MnZnSi2O6 (C2/c)

The starting structure is Materials Project mp-1171226.

Method
VASP relaxed the atoms and the lattice in PBE+U, with PBE PAW potentials (O, Si, Mn_pv, Zn), a 520 eV cutoff, Gaussian smearing of 0.05 eV, U = 3.9 eV on Mn d and 4×4×5 k-points along the computed cell's own vectors. r2SCAN was run once at that geometry, with no U, from the same starting spins. The spins are collinear and spin–orbit coupling is left out, so no moment has an orbital part. An atom's moment is the part within a sphere round it, so the atoms' moments needn't add up to the cell's. In a test, such moments on V to Ni lay typically 0.2 to 0.4 μB from measured ordered moments. In a test, a search of spin orders like the one below ended with antiparallel spins for three in four known antiferromagnets, and with parallel ones for seven in eight ferromagnets.

Computing times, on virtual CPUs of a shared Intel Xeon server
Method | k-points | Work | Runs | Total CPU time
PBE+U (VASP) | 4×4×5 | 1 cell of 20 atoms, relaxed | 5 | 72 min
r2SCAN (VASP) | 4×4×5 | 1 cell of 20 atoms, fixed geometry | 1 | 34 min
A total includes any relaxation, mostly from another method's geometry, and further runs for band edges, spin states, other properties or references, whose cells and meshes can differ.

The PBE+U formation energy is against the pure elements, each relaxed by the same method but with no U on Mn. It includes the fitted corrections of Wang et al. (2021) that the Materials Project uses: −0.687 eV for each O and −1.668 eV for each Mn. In a test on known compounds, such values lay typically 0.05 eV per atom from measured enthalpies, and over 0.18 in one case of ten. It doesn't show whether the crystal is stable against other compounds.

Results
Property | Method and value
Net spin moment of the 20-atom cell | PBE+U gives 0.00 μB, r2SCAN gives 0.00 μB
Formation energy | PBE+U gives −2.723 eV/atom
Volume | PBE+U gives 12.07 Å³ per atom

In PBE+U the state given has antiparallel spins that cancel, and a gap at the computed k-points. Its spins started with sizes of 5 μB on Mn. The crystal was first relaxed from a start with parallel spins, and one other pattern of signs was then tried at that geometry. That lay 2 meV per atom of Mn below the first state, so it was relaxed in its turn and is the one given. The first had parallel spins, with a net moment of 10.00 μB for this cell. So small a difference leaves the true order open. The relaxation kept the symmetry of the atoms and their starting spins. Any distortions of under 0.02 Å were then averaged out.

Structure
The crystal is monoclinic (C2/c). Its 20-atom cell in extended XYZ format, in Å:
20
Lattice="5.0102 -4.7709 -0.0233 5.0102 4.7709 -0.0233 -1.9698 0 5.0598" pbc="T T T"
O 3.438 -0.197 0.223
O 5.598 -0.197 2.26
O 4.613 0.197 4.79
O 2.453 0.197 2.753
O 3.084 -2.22 1.913
O 5.952 -2.22 0.57
O 4.967 2.22 3.1
O 2.099 2.22 4.443
O -0.043 0.831 3.345
O 7.109 0.831 4.198
O 0.942 -0.831 0.815
O 8.094 -0.831 1.668
Si 2.473 -0.788 1.426
Si 6.563 -0.788 1.057
Si 1.488 0.788 3.956
Si 5.578 0.788 3.587
Mn 3.533 3.75 3.772
Mn 4.518 -3.75 1.242
Zn 3.533 -2.523 3.772
Zn 4.518 2.523 1.242

Spin moments in μB, in the same order of atoms:
PBE+U: 0.00 0.00 0.00 0.00 −0.02 −0.02 0.02 0.02 0.00 0.00 0.00 0.00 0.00 0.00 0.00 0.00 4.65 −4.65 0.00 0.00
r2SCAN: 0.00 0.00 0.00 0.00 −0.03 −0.03 0.03 0.03 0.00 0.00 0.00 0.00 0.00 0.00 0.00 0.00 4.58 −4.58 0.00 0.00